Relaxed structures: Cs2O6BrCl

In Cs2O6BrCl, every Cs atom was replaced by Na, K or Rb. Each began in the structure of Cs2O6BrCl, and the atoms and the lattice relaxed within its symmetry.

Rb2O6BrCl (Cm), held on the lattice of Cs2O6BrCl, relaxed in PBEsol (VASP):
{"group": "Cm", "cell": {"a": 6.616, "b": 6.385, "c": 9.237, "beta": 93.0}, "sites": [["Br", "2a", 0.4715, 0, 0.26], ["Cl", "2a", 0.463, 0, 0.7734], ["O", "2a", 0.0226, 0.5, 0.9331], ["O", "2a", 0.024, 0.5, 0.4398], ["O", "4b", 0.3192, 0.2085, 0.2303], ["O", "4b", 0.3309, 0.1887, 0.7459], ["Rb", "2a", 0.4871, 0.5, 0.5101], ["Rb", "2a", 0.4898, 0.5, 0.002]]}
